Relaxed structures: LuNiSb

One point defect at a time was put into LuNiSb: Ni vacancy; Sb-on-Ni antisite; Lu vacancy. The perfect cell has 24 atoms. Its lattice was held, and the atoms relaxed.

A neutral Ni vacancy in LuNiSb (F-43m), 24-atom cell, relaxed in r2SCAN (VASP):
{"group": "F-43m", "cell": {"a": 12.466}, "sites": [["Lu", "16e", 0.1261, 0.1261, 0.3739], ["Lu", "16e", 0.131, 0.131, 0.869], ["Ni", "4c", 0.25, 0.25, 0.25], ["Ni", "24f", 0, 0, 0.2473], ["Sb", "16e", 0.1222, 0.1222, 0.6222], ["Sb", "16e", 0.1233, 0.1233, 0.1233]]}

A neutral Sb-on-Ni antisite in LuNiSb (F-43m), 24-atom cell, spin-polarized, relaxed in r2SCAN (VASP):
{"group": "F-43m", "cell": {"a": 12.466}, "sites": [["Lu", "16e", 0.1168, 0.1168, 0.8832], ["Lu", "16e", 0.129, 0.129, 0.371], ["Ni", "4c", 0.25, 0.25, 0.25], ["Ni", "24f", 0, 0, 0.2521], ["Sb", "4d", 0.25, 0.25, 0.75], ["Sb", "16e", 0.1111, 0.1111, 0.6111], ["Sb", "16e", 0.1256, 0.1256, 0.1256]]}

A neutral Sb-on-Ni antisite in LuNiSb (F-43m), 24-atom cell, spin-polarized, relaxed in PBEsol (VASP):
{"group": "F-43m", "cell": {"a": 12.368}, "sites": [["Lu", "16e", 0.1166, 0.1166, 0.8834], ["Lu", "16e", 0.1291, 0.1291, 0.3709], ["Ni", "4c", 0.25, 0.25, 0.25], ["Ni", "24f", 0, 0, 0.2518], ["Sb", "4d", 0.25, 0.25, 0.75], ["Sb", "16e", 0.1111, 0.1111, 0.6111], ["Sb", "16e", 0.1257, 0.1257, 0.1257]]}

A neutral Lu vacancy in LuNiSb (F-43m), 24-atom cell, relaxed in r2SCAN (VASP):
{"group": "F-43m", "cell": {"a": 12.466}, "sites": [["Lu", "4c", 0.25, 0.25, 0.25], ["Lu", "24f", 0, 0, 0.2491], ["Ni", "16e", 0.1254, 0.1254, 0.1254], ["Ni", "16e", 0.1258, 0.1258, 0.6258], ["Sb", "4a", 0, 0, 0], ["Sb", "4b", 0, 0, 0.5], ["Sb", "24g", 0.0045, 0.25, 0.75]]}

A neutral Lu vacancy in LuNiSb (F-43m), 24-atom cell, relaxed in PBEsol (VASP):
{"group": "F-43m", "cell": {"a": 12.368}, "sites": [["Lu", "4c", 0.25, 0.25, 0.25], ["Lu", "24f", 0, 0, 0.2492], ["Ni", "16e", 0.1254, 0.1254, 0.1254], ["Ni", "16e", 0.1259, 0.1259, 0.6259], ["Sb", "4a", 0, 0, 0], ["Sb", "4b", 0, 0, 0.5], ["Sb", "24g", 0.0049, 0.25, 0.75]]}
